Relaxed structures: Rh2B

The outermost plane of Rh on both faces of a (001) film of Rh2B was replaced by Ru, Pd or Au. The film has 15 atoms in its cell. They relaxed, at the in-plane lattice that an earlier step gave it.

A (001) film of Rh2B, about 8 Å thick, relaxed in PBEsol:
15
Lattice="4.5445 0 0 0 4.9329 0 0 0 19.2856" pbc="T T F"
Rh 3.962 1.329 6.547
Rh 0.583 3.604 6.547
B 2.272 2.466 6.573
B 0 0 8.043
Rh 1.733 1.198 8.075
Rh 2.812 3.735 8.075
Rh 4.028 1.252 9.643
B 2.272 2.466 9.643
Rh 0.516 3.681 9.643
B 0 0 11.243
Rh 1.733 1.198 11.211
Rh 2.812 3.735 11.211
Rh 3.962 1.329 12.739
B 2.272 2.466 12.712
Rh 0.583 3.604 12.739

A (001) film of Rh2B, about 8 Å thick, relaxed in r2SCAN:
15
Lattice="4.5445 0 0 0 4.9329 0 0 0 19.2856" pbc="T T F"
Rh 3.958 1.326 6.484
Rh 0.587 3.606 6.484
B 2.272 2.466 6.553
B 0 0 8.01
Rh 1.735 1.199 8.059
Rh 2.809 3.734 8.059
Rh 4.034 1.244 9.643
B 2.272 2.466 9.643
Rh 0.51 3.689 9.643
Rh 1.735 1.199 11.226
Rh 2.809 3.734 11.226
B 0 0 11.276
B 2.272 2.466 12.733
Rh 3.958 1.326 12.801
Rh 0.587 3.606 12.801

A (001) film of Rh2B, about 8 Å thick, with Ru for the outermost Rh, relaxed in PBEsol:
15
Lattice="4.5445 0 0 0 4.9329 0 0 0 19.1918" pbc="T T F"
B 2.272 2.466 6.476
Ru 4.008 1.409 6.593
Ru 0.537 3.523 6.593
B 0 0 8.045
Rh 1.752 1.201 8.032
Rh 2.793 3.732 8.032
Rh 4.029 1.279 9.596
B 2.272 2.466 9.596
Rh 0.516 3.654 9.596
B 0 0 11.147
Rh 1.752 1.201 11.16
Rh 2.793 3.732 11.16
Ru 4.008 1.409 12.599
Ru 0.537 3.523 12.599
B 2.272 2.466 12.715

A (001) film of Rh2B, about 8 Å thick, with Ru for the outermost Rh, relaxed in r2SCAN:
15
Lattice="4.5445 0 0 0 4.9329 0 0 0 19.1918" pbc="T T F"
Ru 4.017 1.406 6.51
B 2.272 2.466 6.46
Ru 0.528 3.527 6.51
B 0 0 8.005
Rh 1.759 1.201 8.017
Rh 2.785 3.732 8.017
Rh 4.036 1.266 9.596
B 2.272 2.466 9.596
Rh 0.508 3.667 9.596
B 0 0 11.187
Rh 1.759 1.201 11.175
Rh 2.785 3.732 11.175
Ru 4.017 1.406 12.682
B 2.272 2.466 12.732
Ru 0.528 3.527 12.682

A (001) film of Rh2B, about 8 Å thick, with Pd for the outermost Rh, relaxed in PBEsol:
15
Lattice="4.5445 0 0 0 4.9329 0 0 0 19.1918" pbc="T T F"
Pd 3.932 1.274 6.44
Pd 0.613 3.659 6.44
B 2.272 2.466 6.597
B 0 0 8.027
Rh 1.705 1.191 8.028
Rh 2.839 3.742 8.028
Rh 3.995 1.243 9.596
B 2.272 2.466 9.596
Rh 0.55 3.69 9.596
B 0 0 11.165
Rh 1.705 1.191 11.164
Rh 2.839 3.742 11.164
B 2.272 2.466 12.594
Pd 3.932 1.274 12.752
Pd 0.613 3.659 12.752

A (001) film of Rh2B, about 8 Å thick, with Pd for the outermost Rh, relaxed in r2SCAN:
15
Lattice="4.5445 0 0 0 4.9329 0 0 0 19.1918" pbc="T T F"
Pd 3.925 1.267 6.379
Pd 0.62 3.666 6.379
B 2.272 2.466 6.58
B 0 0 8.009
Rh 1.703 1.192 8.008
Rh 2.841 3.741 8.008
Rh 3.995 1.239 9.596
B 2.272 2.466 9.596
Rh 0.55 3.694 9.596
B 0 0 11.182
Rh 1.703 1.192 11.184
Rh 2.841 3.741 11.184
B 2.272 2.466 12.612
Pd 3.925 1.267 12.813
Pd 0.62 3.666 12.813

A (001) film of Rh2B, about 8 Å thick, with Au for the outermost Rh, relaxed in PBEsol:
15
Lattice="4.5445 0 0 0 4.9329 0 0 0 19.1918" pbc="T T F"
Au 3.953 1.247 6.341
Au 0.591 3.686 6.341
B 2.272 2.466 6.5
Rh 1.715 1.206 7.975
Rh 2.829 3.727 7.975
B 0 0 8.075
Rh 3.991 1.262 9.596
B 2.272 2.466 9.596
Rh 0.554 3.671 9.596
B 0 0 11.117
Rh 1.715 1.206 11.217
Rh 2.829 3.727 11.217
B 2.272 2.466 12.692
Au 3.953 1.247 12.851
Au 0.591 3.686 12.851

A (001) film of Rh2B, about 8 Å thick, with Au for the outermost Rh, relaxed in r2SCAN:
15
Lattice="4.5445 0 0 0 4.9329 0 0 0 19.1918" pbc="T T F"
Au 3.945 1.237 6.282
Au 0.6 3.696 6.282
B 2.272 2.466 6.48
Rh 1.711 1.208 7.951
Rh 2.833 3.725 7.951
B 0 0 8.066
Rh 3.987 1.26 9.596
B 2.272 2.466 9.596
Rh 0.558 3.673 9.596
B 0 0 11.126
Rh 1.711 1.208 11.241
Rh 2.833 3.725 11.241
B 2.272 2.466 12.712
Au 3.945 1.237 12.91
Au 0.6 3.696 12.91
